Computed properties of Fr3RbK2Bi2 (P3m1)

Fr3RbK2Bi2 was modelled from Cs3RbK2Sb2 (P3m1) by replacing Sb by Bi, then replacing Cs by Fr.

How was it computed?
The geometry is from r2SCAN (VASP, 450 eV cutoff) under symmetry constraints. Values from PBEsol (VASP) and the machine-learned potential PET-MAD-S 1.6 follow a separate relaxation.

Computing times, on virtual CPUs of a shared Intel Xeon server
Method | k-points | One run
r2SCAN (VASP) | 7×7×3 | 4.7 min on 4 CPUs
PBEsol (VASP) | 7×7×3 | 5.3 min on 1 CPU
mBEEF (VASP) | 7×7×3 | 9.7 min on 2 CPUs
HSE06 (VASP) | 8×8×4 | 53 min on 16 CPUs
PET-MAD-S 1.6 | n/a | under 1 s on 1 CPU
One run is the wall time to compute the 8-atom cell from scratch, at fixed geometry with those k-points, plus any analysis of its bands, orbitals and charges, which differs between methods. HSE06 (VASP) takes its exact exchange from every second k-point along each axis.

Spin-orbit coupling is left out of the properties listed below, though the crystal holds Bi. The density of states is a broadened average over interpolated bands, and can be 20% or more from the value at the Fermi level itself.

Where are the atoms?
The crystal is trigonal (P3m1). Its primitive cell in extended XYZ format, in Å:
8
Lattice="6.3678 0 0 -3.1839 5.5147 0 0 0 12.3693" pbc="T T T"
K 3.184 1.838 1.978
K 3.184 1.838 8.365
Rb 0 3.676 10.329
Bi 0 0 8.331
Bi 0 3.676 2.003
Fr 0 0 12.367
Fr 0 0 4.102
Fr 0 3.676 6.255

What does the calculation predict?
Property | Method and value
Band gap (eV) | r2SCAN gives 0.07, PBEsol gives 0.00
Formation energy (eV/atom) | r2SCAN gives −0.476, PBEsol gives −0.347, PET-MAD-S 1.6 gives −0.461
Volume per atom (Å³) | r2SCAN gives 54.30, PBEsol gives 51.72, PET-MAD-S 1.6 gives 52.88
Bulk modulus (GPa) | PET-MAD-S 1.6 gives 10
Density of states at E_F (states/eV per atom) | PBEsol gives 0.69

What is known of its stability?
At 0 K, PET-MAD-S 1.6 finds no imaginary vibration in a supercell of 32 atoms.